RbKBaSr5 (Amm2)

RbKBaSr5 was built from KBa3 (P63/mmc) by replacing 50% of the K by Rb in an ordered pattern, then replacing 83.3% of the Ba by Sr in an ordered pattern.

The geometry is from r2SCAN (our DFT code, 500 eV cutoff) under symmetry constraints. Values from PBEsol (our DFT code) and the machine-learned potential PET-OMat-S follow a separate relaxation.

Computing times, on virtual CPUs of a shared Intel Xeon (Granite Rapids) server
Method | k-points | One run
r2SCAN (our DFT code) | 5×5×5 | 3.4 min on 1 CPU
r2SCAN (VASP) | 5×5×5 | not given
PBEsol (our DFT code) | 5×5×5 | 46 s on 1 CPU
PET-OMat-S | n/a | under 1 s on 1 CPU
One run is the wall time to compute the 8-atom cell from scratch, at fixed geometry with those k-points, plus any analysis of its bands, orbitals and charges, which differs between methods.

The density of states is a broadened average over interpolated bands, and can be 20% or more from the value at the Fermi level itself.

The crystal is orthorhombic (Amm2). Its primitive cell in JSON:
{"lattice_angstrom": [[8.8864, 0.0, 0.0], [-4.4432, 7.8094, 0.0], [0.0, 0.0, 7.3056]], "species": ["Rb", "K", "Sr", "Sr", "Sr", "Sr", "Sr", "Ba"], "fractional": [[0.3331, 0.6662, 0.75], [0.6679, 0.3358, 0.25], [0.6802, 0.8431, 0.25], [0.8348, 0.6697, 0.75], [0.8335, 0.1555, 0.75], [0.322, 0.1555, 0.75], [0.1629, 0.8431, 0.25], [0.1656, 0.3312, 0.25]]}

Property | r2SCAN | PBEsol | PET-OMat-S
Formation energy (eV/atom) | 0.124 | 0.118 | 0.110
Volume per atom (Å³) | 63.37 | 58.01 | 60.99
Bulk modulus (GPa) | n/a | n/a | 8
Density of states within 0.4 eV of E_F (states/eV per atom) | 1.22 | 1.24 | n/a

It has no band gap in r2SCAN. Local-orbital LDA in the program SIESTA disagrees on the volume per atom, giving 49.70 Å³.

At 0 K, PET-OMat-S finds no imaginary vibration in a supercell of 64 atoms. In r2SCAN it is unstable against its elements.